Orthorhombic Fe2CoB2 from first principles

The starting structure is a calculated one from the Alexandria database (agm003404265).

Method
The geometry is from PBEsol (VASP, 520 eV cutoff) under symmetry constraints. Single-point runs followed with r2SCAN (GPAW). Values from the machine-learned potential SevenNet-0 follow a separate relaxation.

Computing times, on virtual CPUs of a shared Intel Xeon server
Method | k-points | One run
PBEsol (VASP) | 14×14×14 | not given
r2SCAN (GPAW) | 14×14×14 | 6.5 min on 8 CPUs
SevenNet-0 | n/a | under 1 s on 1 CPU
PBEsol+DMFT (w2dynamics) | 16×16×16 | not given
One run is the wall time to compute the 5-atom cell from scratch, at fixed geometry with those k-points, plus any analysis of its bands, orbitals and charges, which differs between methods. DMFT's k-points and times are for primitive cells, which can have fewer atoms, and one run covers its bands and all the iterations of its loop.

The anisotropy is the energy with the spins across an axis, as a mean over such directions, less that with them along it. Here that axis is the orthorhombic axis of 6.39 Å. It is the spin-orbit part alone, with no dipolar or shape energy, for a perfectly ordered crystal at 0 K, from the magnetic force theorem on a finer k-mesh than the one listed (in the first method, 25×25×25). In tests on 17 metals, PBEsol gave the measured sign for 16, but came within a factor of two for only 10. Bulk Fe2CoB2 was computed with parallel spins. At its relaxed geometry under PBEsol, one antiparallel start ends about 65 meV per magnetic atom higher, and no other order was tried.

Structure
data_Fe2CoB2
_symmetry_space_group_name_H-M 'Immm'
_symmetry_Int_Tables_number 71
_cell_length_a 3.009
_cell_length_b 4.339
_cell_length_c 6.394
_cell_angle_alpha 90
_cell_angle_beta 90
_cell_angle_gamma 90
loop_
_atom_site_label
_atom_site_fract_x
_atom_site_fract_y
_atom_site_fract_z
B1 0 0.2978 0
Fe1 0 0 0.3034
Co1 0.5 0 0

Properties
Property | PBEsol | SevenNet-0 | r2SCAN
Formation energy (eV/atom) | −0.326 | −0.324 | n/a
Spin moment per atom (μB) | 0.76 | n/a | 1.04
Volume per atom (Å³) | 8.35 | 8.69 | n/a
Magnetocrystalline anisotropy (positive for an easy axis), in meV/atom | −0.053 | n/a | n/a

It has no band gap in PBEsol, and the states at the Fermi level are mainly Fe d and Co d. Dynamical mean-field theory (PBEsol+DMFT in w2dynamics; U = 7.3 eV and J = 0.88 eV on Co d; U = 6.6 eV and J = 0.82 eV on Fe d) describes the paramagnet at 600 K. Such results depend on U and J. The paramagnet is a metal whose quasiparticles are damped, so its mass enhancement is rough. It has a mass enhancement of 2.1 and unscreened d moments of up to 0.9 μB.

Stability
At 0 K, SevenNet-0 finds it unstable, with imaginary vibration in a supercell of 40 atoms (down to 57i cm⁻¹).